Relaxed structures: Sr2CaInN

In Sr2CaInN, one Sr atom in 16 was replaced by Zr, La or Pb. All runs used one cell of 40 atoms, in which the atoms and the lattice relaxed.

Sr2CaInN (P4/mmm), relaxed in r2SCAN:
{"group": "P4/mmm", "cell": {"a": 5.334, "c": 4.867}, "sites": [["Ca", "1a", 0, 0, 0], ["In", "1c", 0.5, 0.5, 0], ["N", "1b", 0, 0, 0.5], ["Sr", "2e", 0, 0.5, 0.5]]}

Zr substituting for Sr in Sr2CaInN (P4/mmm), 1 in 16, relaxed in r2SCAN:
{"group": "Immm", "cell": {"a": 10.566, "b": 10.62, "c": 19.347}, "sites": [["Ca", "8m", 0.2364, 0, 0.126], ["Ca", "8m", 0.2499, 0, 0.3752], ["In", "8l", 0, 0.2333, 0.1175], ["In", "8l", 0, 0.255, 0.3807], ["N", "4e", 0.2015, 0, 0], ["N", "4f", 0.247, 0.5, 0], ["N", "8m", 0.2486, 0, 0.2501], ["Sr", "2b", 0, 0.5, 0.5], ["Sr", "2c", 0, 0, 0.5], ["Sr", "2d", 0, 0.5, 0], ["Sr", "4i", 0, 0, 0.2551], ["Sr", "4j", 0, 0.5, 0.2522], ["Sr", "8k", 0.25, 0.25, 0.25], ["Sr", "8n", 0.2442, 0.2514, 0], ["Zr", "2a", 0, 0, 0]]}

Zr substituting for Sr in Sr2CaInN (P4/mmm), 1 in 16, relaxed in PBEsol:
{"group": "Immm", "cell": {"a": 10.459, "b": 10.484, "c": 19.157}, "sites": [["Ca", "8m", 0.2374, 0, 0.1259], ["Ca", "8m", 0.2499, 0.5, 0.1247], ["In", "8l", 0, 0.2322, 0.1169], ["In", "8l", 0, 0.255, 0.3803], ["N", "4e", 0.2023, 0, 0], ["N", "4f", 0.2473, 0.5, 0], ["N", "8m", 0.2487, 0, 0.25], ["Sr", "2b", 0, 0.5, 0.5], ["Sr", "2c", 0, 0, 0.5], ["Sr", "2d", 0, 0.5, 0], ["Sr", "4i", 0, 0, 0.2551], ["Sr", "4j", 0, 0.5, 0.252], ["Sr", "8k", 0.25, 0.25, 0.25], ["Sr", "8n", 0.2452, 0.2511, 0], ["Zr", "2a", 0, 0, 0]]}

La substituting for Sr in Sr2CaInN (P4/mmm), 1 in 16, relaxed in r2SCAN:
{"group": "Immm", "cell": {"a": 10.606, "b": 10.706, "c": 19.444}, "sites": [["Ca", "8m", 0.2475, 0.5, 0.3737], ["Ca", "8m", 0.2499, 0, 0.3748], ["In", "8l", 0, 0.2479, 0.1233], ["In", "8l", 0, 0.2543, 0.3768], ["La", "2b", 0, 0.5, 0.5], ["N", "4e", 0.2311, 0.5, 0.5], ["N", "4f", 0.2495, 0, 0.5], ["N", "8m", 0.2498, 0.5, 0.2499], ["Sr", "2a", 0, 0, 0], ["Sr", "2c", 0, 0, 0.5], ["Sr", "2d", 0, 0.5, 0], ["Sr", "4i", 0, 0, 0.2501], ["Sr", "4j", 0, 0.5, 0.2487], ["Sr", "8k", 0.25, 0.25, 0.25], ["Sr", "8n", 0.2489, 0.2476, 0.5]]}

La substituting for Sr in Sr2CaInN (P4/mmm), 1 in 16, relaxed in PBEsol:
{"group": "Immm", "cell": {"a": 10.5, "b": 10.569, "c": 19.239}, "sites": [["Ca", "8m", 0.2476, 0, 0.1262], ["Ca", "8m", 0.2499, 0.5, 0.1251], ["In", "8l", 0, 0.2454, 0.123], ["In", "8l", 0, 0.252, 0.3767], ["La", "2a", 0, 0, 0], ["N", "4e", 0.2307, 0, 0], ["N", "4f", 0.2495, 0.5, 0], ["N", "8m", 0.2499, 0, 0.2502], ["Sr", "2b", 0, 0.5, 0.5], ["Sr", "2c", 0, 0, 0.5], ["Sr", "2d", 0, 0.5, 0], ["Sr", "4i", 0, 0, 0.2513], ["Sr", "4j", 0, 0.5, 0.2498], ["Sr", "8k", 0.25, 0.25, 0.25], ["Sr", "8n", 0.249, 0.2522, 0]]}

Pb substituting for Sr in Sr2CaInN (P4/mmm), 1 in 16, relaxed in r2SCAN:
{"group": "Immm", "cell": {"a": 10.582, "b": 10.692, "c": 19.344}, "sites": [["Ca", "8l", 0, 0.2505, 0.3761], ["Ca", "8l", 0, 0.2578, 0.1237], ["In", "8m", 0.2461, 0.5, 0.1246], ["In", "8m", 0.2484, 0.5, 0.3755], ["N", "4g", 0, 0.2367, 0], ["N", "4h", 0, 0.2483, 0.5], ["N", "8l", 0, 0.25, 0.2503], ["Pb", "2d", 0, 0.5, 0], ["Sr", "2a", 0, 0, 0], ["Sr", "2b", 0, 0.5, 0.5], ["Sr", "2c", 0, 0, 0.5], ["Sr", "4i", 0, 0, 0.2489], ["Sr", "4j", 0, 0.5, 0.2525], ["Sr", "8k", 0.25, 0.25, 0.25], ["Sr", "8n", 0.2475, 0.2546, 0]]}

Pb substituting for Sr in Sr2CaInN (P4/mmm), 1 in 16, relaxed in PBEsol:
{"group": "Immm", "cell": {"a": 10.462, "b": 10.574, "c": 19.151}, "sites": [["Ca", "8l", 0, 0.2507, 0.3761], ["Ca", "8l", 0, 0.2574, 0.1237], ["In", "8m", 0.2452, 0.5, 0.124], ["In", "8m", 0.2488, 0.5, 0.3757], ["N", "4g", 0, 0.2362, 0], ["N", "4h", 0, 0.2486, 0.5], ["N", "8l", 0, 0.25, 0.2503], ["Pb", "2d", 0, 0.5, 0], ["Sr", "2a", 0, 0, 0], ["Sr", "2b", 0, 0.5, 0.5], ["Sr", "2c", 0, 0, 0.5], ["Sr", "4i", 0, 0, 0.2489], ["Sr", "4j", 0, 0.5, 0.2526], ["Sr", "8k", 0.25, 0.25, 0.25], ["Sr", "8n", 0.2475, 0.2544, 0]]}
